Relaxed structures: Al2SiTe

Shear strain was applied to Al2SiTe between [001] and [100]. The strain is the decrease of the right angle between them, in hundredths of a radian. Indices refer to the conventional cell of the ordered crystal (I-42d). Only the atoms relaxed in the strained cells.

Al2SiTe (I-42d), relaxed in TM (VASP):
{"group": "I-42d", "cell": {"a": 5.913, "c": 11.837}, "sites": [["Al", "8d", 0.2047, 0.75, 0.125], ["Si", "4a", 0, 0, 0], ["Te", "4b", 0, 0, 0.5]]}

Al2SiTe (I-42d), relaxed in rSCAN (GPAW):
{"group": "I-42d", "cell": {"a": 5.951, "c": 11.898}, "sites": [["Al", "8d", 0.2043, 0.75, 0.125], ["Si", "4a", 0, 0, 0], ["Te", "4b", 0, 0, 0.5]]}

Al2SiTe (I-42d), relaxed in PBE0 (our DFT code):
{"group": "I-42d", "cell": {"a": 5.947, "c": 11.901}, "sites": [["Al", "8d", 0.2048, 0.75, 0.125], ["Si", "4a", 0, 0, 0], ["Te", "4b", 0, 0, 0.5]]}

Al2SiTe (I-42d), +0.75% shear strain between [001] and [100], relaxed in HSE06 (our DFT code):
{"group": "C2", "cell": {"a": 13.27, "b": 5.951, "c": 5.951, "beta": 116.21}, "sites": [["Al", "2a", 0, 0.3296, 0], ["Al", "2b", 0, 0.9196, 0.5], ["Al", "4c", 0.2498, 0.3745, 0.7048], ["Si", "4c", 0.125, 0.1254, 0.3745], ["Te", "4c", 0.125, 0.6255, 0.8753]]}

Al2SiTe (I-42d), +0.75% shear strain between [001] and [100], relaxed in PBEsol (our DFT code):
{"group": "C2", "cell": {"a": 13.245, "b": 5.936, "c": 5.936, "beta": 116.2}, "sites": [["Al", "2a", 0, 0.3297, 0], ["Al", "2b", 0, 0.9193, 0.5], ["Al", "4c", 0.2498, 0.3744, 0.705], ["Si", "4c", 0.125, 0.1255, 0.3745], ["Te", "4c", 0.125, 0.6256, 0.8753]]}

Al2SiTe (I-42d), +0.75% shear strain between [001] and [100], relaxed in r2SCAN (our DFT code):
{"group": "C2", "cell": {"a": 13.281, "b": 5.958, "c": 5.958, "beta": 116.22}, "sites": [["Al", "2a", 0, 0.3289, 0], ["Al", "2b", 0, 0.9203, 0.5], ["Al", "4c", 0.2498, 0.3745, 0.7041], ["Si", "4c", 0.125, 0.1254, 0.3745], ["Te", "4c", 0.125, 0.6255, 0.8753]]}

Al2SiTe (I-42d), +0.75% shear strain between [001] and [100], relaxed in TM (VASP):
{"group": "C2", "cell": {"a": 13.192, "b": 5.913, "c": 5.913, "beta": 116.2}, "sites": [["Al", "2a", 0, 0.3293, 0], ["Al", "2b", 0, 0.9198, 0.5], ["Al", "4c", 0.2498, 0.3743, 0.7045], ["Si", "4c", 0.125, 0.1255, 0.3744], ["Te", "4c", 0.125, 0.6256, 0.8753]]}

Al2SiTe (I-42d), +0.75% shear strain between [001] and [100], relaxed in rSCAN (GPAW):
{"group": "C2", "cell": {"a": 13.264, "b": 5.951, "c": 5.951, "beta": 116.23}, "sites": [["Al", "2a", 0, 0.3289, 0], ["Al", "2b", 0, 0.9203, 0.5], ["Al", "4c", 0.2498, 0.3745, 0.7041], ["Si", "4c", 0.125, 0.1254, 0.3745], ["Te", "4c", 0.125, 0.6255, 0.8753]]}

Al2SiTe (I-42d), +0.75% shear strain between [001] and [100], relaxed in PBE0 (our DFT code):
{"group": "C2", "cell": {"a": 13.264, "b": 5.947, "c": 5.947, "beta": 116.21}, "sites": [["Al", "2a", 0, 0.3294, 0], ["Al", "2b", 0, 0.9197, 0.5], ["Al", "4c", 0.2498, 0.3745, 0.7046], ["Si", "4c", 0.125, 0.1254, 0.3745], ["Te", "4c", 0.125, 0.6256, 0.8753]]}

Al2SiTe (I-42d), +1.5% shear strain between [001] and [100], relaxed in HSE06 (our DFT code):
{"group": "C2", "cell": {"a": 13.231, "b": 5.951, "c": 5.951, "beta": 115.87}, "sites": [["Al", "2a", 0, 0.3291, 0], ["Al", "2b", 0, 0.9191, 0.5], ["Al", "4c", 0.2495, 0.3739, 0.7045], ["Si", "4c", 0.125, 0.1258, 0.374], ["Te", "4c", 0.125, 0.6261, 0.8756]]}

Al2SiTe (I-42d), +1.5% shear strain between [001] and [100], relaxed in PBEsol (our DFT code):
{"group": "C2", "cell": {"a": 13.205, "b": 5.936, "c": 5.936, "beta": 115.85}, "sites": [["Al", "2a", 0, 0.3293, 0], ["Al", "2b", 0, 0.9189, 0.5], ["Al", "4c", 0.2496, 0.3738, 0.7048], ["Si", "4c", 0.125, 0.1259, 0.3739], ["Te", "4c", 0.125, 0.6262, 0.8757]]}

Al2SiTe (I-42d), +1.5% shear strain between [001] and [100], relaxed in r2SCAN (our DFT code):
{"group": "C2", "cell": {"a": 13.241, "b": 5.958, "c": 5.958, "beta": 115.88}, "sites": [["Al", "2a", 0, 0.3285, 0], ["Al", "2b", 0, 0.9198, 0.5], ["Al", "4c", 0.2496, 0.374, 0.7038], ["Si", "4c", 0.125, 0.1258, 0.374], ["Te", "4c", 0.125, 0.6261, 0.8756]]}

Al2SiTe (I-42d), +1.5% shear strain between [001] and [100], relaxed in TM (VASP):
{"group": "C2", "cell": {"a": 13.153, "b": 5.913, "c": 5.913, "beta": 115.85}, "sites": [["Al", "2a", 0, 0.3289, 0], ["Al", "2b", 0, 0.9194, 0.5], ["Al", "4c", 0.2496, 0.3737, 0.7043], ["Si", "4c", 0.125, 0.1259, 0.3739], ["Te", "4c", 0.125, 0.6263, 0.8756]]}

Al2SiTe (I-42d), +1.5% shear strain between [001] and [100], relaxed in rSCAN (GPAW):
{"group": "C2", "cell": {"a": 13.224, "b": 5.951, "c": 5.951, "beta": 115.88}, "sites": [["Al", "2a", 0, 0.3284, 0], ["Al", "2b", 0, 0.9199, 0.5], ["Al", "4c", 0.2496, 0.374, 0.7038], ["Si", "4c", 0.125, 0.1258, 0.374], ["Te", "4c", 0.125, 0.6261, 0.8756]]}

Al2SiTe (I-42d), +1.5% shear strain between [001] and [100], relaxed in PBE0 (our DFT code):
{"group": "C2", "cell": {"a": 13.224, "b": 5.947, "c": 5.947, "beta": 115.86}, "sites": [["Al", "2a", 0, 0.329, 0], ["Al", "2b", 0, 0.9193, 0.5], ["Al", "4c", 0.2495, 0.3739, 0.7044], ["Si", "4c", 0.125, 0.1258, 0.374], ["Te", "4c", 0.125, 0.6261, 0.8756]]}

Al2SiTe (I-42d), +2.25% shear strain between [001] and [100], relaxed in HSE06 (our DFT code):
{"group": "C2", "cell": {"a": 13.191, "b": 5.951, "c": 5.951, "beta": 115.52}, "sites": [["Al", "2a", 0, 0.3287, 0], ["Al", "2b", 0, 0.9187, 0.5], ["Al", "4c", 0.2493, 0.3734, 0.7043], ["Si", "4c", 0.125, 0.1262, 0.3735], ["Te", "4c", 0.125, 0.6266, 0.876]]}

Al2SiTe (I-42d), +2.25% shear strain between [001] and [100], relaxed in PBEsol (our DFT code):
{"group": "C2", "cell": {"a": 13.166, "b": 5.936, "c": 5.937, "beta": 115.51}, "sites": [["Al", "2a", 0, 0.3289, 0], ["Al", "2b", 0, 0.9184, 0.5], ["Al", "4c", 0.2494, 0.3732, 0.7046], ["Si", "4c", 0.125, 0.1264, 0.3734], ["Te", "4c", 0.125, 0.6268, 0.876]]}

Al2SiTe (I-42d), +2.25% shear strain between [001] and [100], relaxed in r2SCAN (our DFT code):
{"group": "C2", "cell": {"a": 13.201, "b": 5.958, "c": 5.958, "beta": 115.53}, "sites": [["Al", "2a", 0, 0.328, 0], ["Al", "2b", 0, 0.9194, 0.5], ["Al", "4c", 0.2493, 0.3734, 0.7036], ["Si", "4c", 0.125, 0.1263, 0.3735], ["Te", "4c", 0.125, 0.6266, 0.8759]]}

Al2SiTe (I-42d), +2.25% shear strain between [001] and [100], relaxed in LDA (GPAW):
{"group": "C2", "cell": {"a": 13.067, "b": 5.892, "c": 5.893, "beta": 115.51}, "sites": [["Al", "2a", 0, 0.3295, 0], ["Al", "2b", 0, 0.9178, 0.5], ["Al", "4c", 0.2494, 0.3732, 0.7052], ["Si", "4c", 0.125, 0.1264, 0.3734], ["Te", "4c", 0.125, 0.6268, 0.876]]}

Al2SiTe (I-42d), +2.25% shear strain between [001] and [100], relaxed in TM (VASP):
{"group": "C2", "cell": {"a": 13.113, "b": 5.913, "c": 5.913, "beta": 115.51}, "sites": [["Al", "2a", 0, 0.3284, 0], ["Al", "2b", 0, 0.9189, 0.5], ["Al", "4c", 0.2494, 0.373, 0.7041], ["Si", "4c", 0.125, 0.1264, 0.3733], ["Te", "4c", 0.125, 0.6269, 0.8759]]}

Al2SiTe (I-42d), +2.25% shear strain between [001] and [100], relaxed in rSCAN (GPAW):
{"group": "C2", "cell": {"a": 13.184, "b": 5.951, "c": 5.951, "beta": 115.54}, "sites": [["Al", "2a", 0, 0.328, 0], ["Al", "2b", 0, 0.9194, 0.5], ["Al", "4c", 0.2493, 0.3734, 0.7036], ["Si", "4c", 0.125, 0.1262, 0.3735], ["Te", "4c", 0.125, 0.6266, 0.8759]]}

Al2SiTe (I-42d), +2.25% shear strain between [001] and [100], relaxed in PBE0 (our DFT code):
{"group": "C2", "cell": {"a": 13.184, "b": 5.947, "c": 5.947, "beta": 115.52}, "sites": [["Al", "2a", 0, 0.3286, 0], ["Al", "2b", 0, 0.9188, 0.5], ["Al", "4c", 0.2493, 0.3734, 0.7041], ["Si", "4c", 0.125, 0.1262, 0.3734], ["Te", "4c", 0.125, 0.6267, 0.876]]}
